Computed properties of ZrTiSn2S2Se6 (Cm)

ZrTiSn2S2Se6 was built from TiSnSSe3 (P3m1; itself made from SnSe2 by substitution) by replacing 50% of the Ti by Zr in an ordered pattern.

Method
Our DFT code relaxed the cell in rVV10, with our DFT code's soft PAW datasets, plane waves to 420 eV, Gaussian smearing of 0.02 eV. That geometry also served for the hybrid HSE06+D3(BJ) (VASP). A copy was also relaxed with the machine-learned potential PET-MAD-S 1.6+D3(BJ).

Computing times, on virtual CPUs of a shared AMD EPYC server
Method | k-points | One run
rVV10 (our DFT code) | 6×6×6 | 2.9 min on 1 CPU
r2SCAN+D3(BJ) (our DFT code) | 6×6×6 | 1.8 min on 2 CPUs
MVS (VASP) | 6×6×6 | not given
B1WC (VASP) | 4×4×4 | not given
HSE06+D3(BJ) (VASP) | 4×4×4 | not given
G0W0@r2SCAN (VASP) | 4×2×4 | not given
PET-MAD-S 1.6+D3(BJ) | n/a | under 1 s on 1 CPU
One run is the wall time to compute the 12-atom cell from scratch, at fixed geometry with those k-points, plus any analysis of its bands, orbitals and charges, which differs between methods.

The formation energy's elemental references include the S8 molecule. The geometry comes from the rVV10 functional, which tends to make lattice constants too large, by up to about 3%.

Structure
The crystal is monoclinic, Cm (No. 8), with a = 25.085 Å, b = 3.791 Å, c = 6.553 Å, β = 105.1°. Its sites are S 2a (0.9430, 0, 0.292), 2a (0.4404, 0, 0.760); Zr 2a (0.9934, 0, 0.994); Ti 2a (0.4968, 0, 0.495); Se 2a (0.6825, 0, 0.015), 2a (0.1828, 0, 0.516), 2a (0.0604, 0, 0.720), 2a (0.5609, 0, 0.238), 2a (0.3192, 0, 0.986), 2a (0.8189, 0, 0.484); Sn 2a (0.2506, 0, 1/4), 2a (0.7511, 0, 0.751).

Stability
At 0 K, rVV10 finds it unstable, with imaginary vibration at the zone centre (down to 91i cm⁻¹).

Properties
Method | Band gap (eV) | Formation energy (eV/atom) | Volume per atom (Å³)
rVV10 | 0.19 | −0.809 | 25.07
HSE06+D3(BJ) | 0.93 | n/a | n/a
PET-MAD-S 1.6+D3(BJ) | n/a | −0.985 | 24.24